Relaxed structures: CaMg3

In CaMg3, one Ca atom in 12 was replaced by Sr or Hf. All runs used one cell of 48 atoms, in which the atoms and the lattice relaxed.

CaMg3 (P63/mmc), relaxed in SOGGA (VASP):
{"group": "P6_3/mmc", "cell": {"a": 6.773, "c": 5.283}, "sites": [["Ca", "2d", "1/3", "2/3", 0.75], ["Mg", "6h", 0.1595, 0.319, 0.25]]}

CaMg3 (P63/mmc), relaxed in HSE06 (our DFT code):
{"group": "P6_3/mmc", "cell": {"a": 6.885, "c": 5.314}, "sites": [["Ca", "2d", "1/3", "2/3", 0.75], ["Mg", "6h", 0.1579, 0.3159, 0.25]]}

Sr substituting for Ca in CaMg3 (P63/mmc), 1 in 12, relaxed in r2SCAN (our DFT code):
{"group": "R32", "cell": {"a": 11.915, "c": 31.781}, "sites": [["Ca", "3a", 0, 0, 0], ["Ca", "6c", 0, 0, 0.1663], ["Ca", "6c", 0, 0, 0.3365], ["Ca", "18f", 0.0006, 0.3312, 0.5832], ["Mg", "9d", 0, 0.5087, 0], ["Mg", "9e", 0, 0.5071, 0.5], ["Mg", "18f", 0.0005, 0.8134, 0.4162], ["Mg", "18f", 0.0007, 0.5092, 0.6662], ["Mg", "18f", 0.0023, 0.8314, 0.7493], ["Mg", "18f", 0.0029, 0.8281, 0.9168], ["Mg", "18f", 0.0062, 0.5138, 0.8335], ["Sr", "3b", 0, 0, 0.5]]}

Sr substituting for Ca in CaMg3 (P63/mmc), 1 in 12, relaxed in PBEsol (our DFT code):
{"group": "R32", "cell": {"a": 11.783, "c": 31.731}, "sites": [["Ca", "3a", 0, 0, 0], ["Ca", "6c", 0, 0, 0.1666], ["Ca", "6c", 0, 0, 0.335], ["Ca", "18f", 0.0003, 0.3318, 0.5832], ["Mg", "9d", 0, 0.507, 0], ["Mg", "9e", 0, 0.5057, 0.5], ["Mg", "18f", 0.0002, 0.8192, 0.4159], ["Mg", "18f", 0.0006, 0.5074, 0.6663], ["Mg", "18f", 0.0017, 0.83, 0.7496], ["Mg", "18f", 0.0019, 0.8289, 0.9167], ["Mg", "18f", 0.005, 0.511, 0.8334], ["Sr", "3b", 0, 0, 0.5]]}

Sr substituting for Ca in CaMg3 (P63/mmc), 1 in 12, relaxed in SOGGA (VASP):
{"group": "R32", "cell": {"a": 11.773, "c": 31.734}, "sites": [["Ca", "3a", 0, 0, 0], ["Ca", "6c", 0, 0, 0.1666], ["Ca", "6c", 0, 0, 0.3351], ["Ca", "18f", 0.0003, 0.3319, 0.5832], ["Mg", "9d", 0, 0.507, 0], ["Mg", "9e", 0, 0.506, 0.5], ["Mg", "18f", 0.0002, 0.819, 0.416], ["Mg", "18f", 0.0006, 0.5075, 0.6663], ["Mg", "18f", 0.0017, 0.8302, 0.7496], ["Mg", "18f", 0.002, 0.8287, 0.9167], ["Mg", "18f", 0.0049, 0.5109, 0.8334], ["Sr", "3b", 0, 0, 0.5]]}

Sr substituting for Ca in CaMg3 (P63/mmc), 1 in 12, relaxed in HSE06 (our DFT code):
{"group": "R32", "cell": {"a": 11.981, "c": 31.889}, "sites": [["Ca", "3a", 0, 0, 0], ["Ca", "6c", 0, 0, 0.1662], ["Ca", "6c", 0, 0, 0.3369], ["Ca", "18f", 0.0007, 0.3309, 0.5832], ["Mg", "9d", 0, 0.5087, 0], ["Mg", "9e", 0, 0.5072, 0.5], ["Mg", "18f", 0.0006, 0.5092, 0.6661], ["Mg", "18f", 0.0007, 0.8125, 0.4163], ["Mg", "18f", 0.0025, 0.8324, 0.7493], ["Mg", "18f", 0.0032, 0.8284, 0.9168], ["Mg", "18f", 0.0061, 0.5137, 0.8335], ["Sr", "3b", 0, 0, 0.5]]}

Hf substituting for Ca in CaMg3 (P63/mmc), 1 in 12, relaxed in r2SCAN (our DFT code):
{"group": "R32", "cell": {"a": 11.768, "c": 31.616}, "sites": [["Ca", "3b", 0, 0, 0.5], ["Ca", "6c", 0, 0, 0.1689], ["Ca", "6c", 0, 0, 0.3321], ["Ca", "18f", 0.0012, 0.3373, 0.9167], ["Hf", "3a", 0, 0, 0], ["Mg", "9d", 0, 0.5131, 0], ["Mg", "9e", 0, 0.5086, 0.5], ["Mg", "18f", 0.0005, 0.8381, 0.0804], ["Mg", "18f", 0.0007, 0.509, 0.8323], ["Mg", "18f", 0.0027, 0.8195, 0.7499], ["Mg", "18f", 0.0031, 0.826, 0.5835], ["Mg", "18f", 0.0149, 0.5127, 0.6667]]}

Hf substituting for Ca in CaMg3 (P63/mmc), 1 in 12, relaxed in PBEsol (our DFT code):
{"group": "R32", "cell": {"a": 11.657, "c": 31.531}, "sites": [["Ca", "3a", 0, 0, 0], ["Ca", "6c", 0, 0, 0.1671], ["Ca", "6c", 0, 0, 0.332], ["Ca", "18f", 0.0008, 0.3369, 0.4166], ["Hf", "3b", 0, 0, 0.5], ["Mg", "9d", 0, 0.5071, 0], ["Mg", "9e", 0, 0.5103, 0.5], ["Mg", "18f", 0.0003, 0.838, 0.5802], ["Mg", "18f", 0.0011, 0.5077, 0.3324], ["Mg", "18f", 0.0026, 0.8238, 0.2498], ["Mg", "18f", 0.0027, 0.8261, 0.0834], ["Mg", "18f", 0.0138, 0.5107, 0.1667]]}

Hf substituting for Ca in CaMg3 (P63/mmc), 1 in 12, relaxed in SOGGA (VASP):
{"group": "R32", "cell": {"a": 11.648, "c": 31.536}, "sites": [["Ca", "3b", 0, 0, 0.5], ["Ca", "6c", 0, 0, 0.1681], ["Ca", "6c", 0, 0, 0.3327], ["Ca", "18f", 0.0009, 0.3367, 0.9167], ["Hf", "3a", 0, 0, 0], ["Mg", "9d", 0, 0.5101, 0], ["Mg", "9e", 0, 0.5071, 0.5], ["Mg", "18f", 0.0004, 0.8379, 0.0803], ["Mg", "18f", 0.0009, 0.5076, 0.8324], ["Mg", "18f", 0.0023, 0.8232, 0.7499], ["Mg", "18f", 0.0027, 0.8267, 0.5835], ["Mg", "18f", 0.0136, 0.5108, 0.6667]]}

Hf substituting for Ca in CaMg3 (P63/mmc), 1 in 12, relaxed in HSE06 (our DFT code):
{"group": "R32", "cell": {"a": 11.837, "c": 31.708}, "sites": [["Ca", "3a", 0, 0, 0], ["Ca", "6c", 0, 0, 0.1684], ["Ca", "6c", 0, 0, 0.3305], ["Ca", "18f", 0.0016, 0.3384, 0.4167], ["Hf", "3b", 0, 0, 0.5], ["Mg", "9d", 0, 0.5087, 0], ["Mg", "9e", 0, 0.5141, 0.5], ["Mg", "18f", 0.0005, 0.5091, 0.3321], ["Mg", "18f", 0.0008, 0.8393, 0.5802], ["Mg", "18f", 0.003, 0.8177, 0.2499], ["Mg", "18f", 0.0037, 0.8269, 0.0836], ["Mg", "18f", 0.0161, 0.5128, 0.1668]]}
